Relaxed structures: Ag2TaNbO6

Biaxial strain was applied to Ag2TaNbO6 in the (0001) plane. Positive strain is tensile. The atoms and the rest of the lattice relaxed, so that the only stress is the imposed one.

Ag2TaNbO6 (R3), -2% biaxial strain in the (0001) plane, relaxed in PBEsol (VASP):
{"group": "R3", "cell": {"a": 5.366, "c": 14.148}, "sites": [["Ag", "3a", 0, 0, 0.2515], ["Ag", "3a", 0, 0, 0.7516], ["Nb", "3a", 0, 0, 0.9988], ["O", "9b", 0.0013, 0.4275, 0.2538], ["O", "9b", 0.0023, 0.5746, 0.7538], ["Ta", "3a", 0, 0, 0.499]]}

Ag2TaNbO6 (R3), -1% biaxial strain in the (0001) plane, relaxed in PBEsol (VASP):
{"group": "R3", "cell": {"a": 5.42, "c": 13.989}, "sites": [["Ag", "3a", 0, 0, 0.251], ["Ag", "3a", 0, 0, 0.7513], ["Nb", "3a", 0, 0, 0.9974], ["O", "9b", 0.0017, 0.4292, 0.2544], ["O", "9b", 0.0025, 0.5734, 0.7543], ["Ta", "3a", 0, 0, 0.4977]]}

Ag2TaNbO6 (R3), +1% biaxial strain in the (0001) plane, relaxed in PBEsol (VASP):
{"group": "R3", "cell": {"a": 5.53, "c": 13.677}, "sites": [["Ag", "3a", 0, 0, 0.2502], ["Ag", "3a", 0, 0, 0.7508], ["Nb", "3a", 0, 0, 0.9958], ["O", "9b", 0.0014, 0.4332, 0.2552], ["O", "9b", 0.0019, 0.5694, 0.755], ["Ta", "3a", 0, 0, 0.4962]]}

Ag2TaNbO6 (R3), +2% biaxial strain in the (0001) plane, relaxed in PBEsol (VASP):
{"group": "R3", "cell": {"a": 5.585, "c": 13.531}, "sites": [["Ag", "3a", 0, 0, 0.2498], ["Ag", "3a", 0, 0, 0.7505], ["Nb", "3a", 0, 0, 0.9952], ["O", "9b", 0.001, 0.4357, 0.2555], ["O", "9b", 0.0013, 0.5666, 0.7553], ["Ta", "3a", 0, 0, 0.4957]]}

Ag2TaNbO6 (R3), +2% biaxial strain in the (0001) plane, other dimensions held, relaxed in PBEsol (VASP):
{"group": "R3", "cell": {"a": 5.585, "c": 13.831}, "sites": [["Ag", "3a", 0, 0, 0.2481], ["Ag", "3a", 0, 0, 0.7492], ["Nb", "3a", 0, 0, 0.9945], ["O", "9b", 0.0001, 0.4379, 0.2561], ["O", "9b", 0.0005, 0.5639, 0.7561], ["Ta", "3a", 0, 0, 0.4951]]}
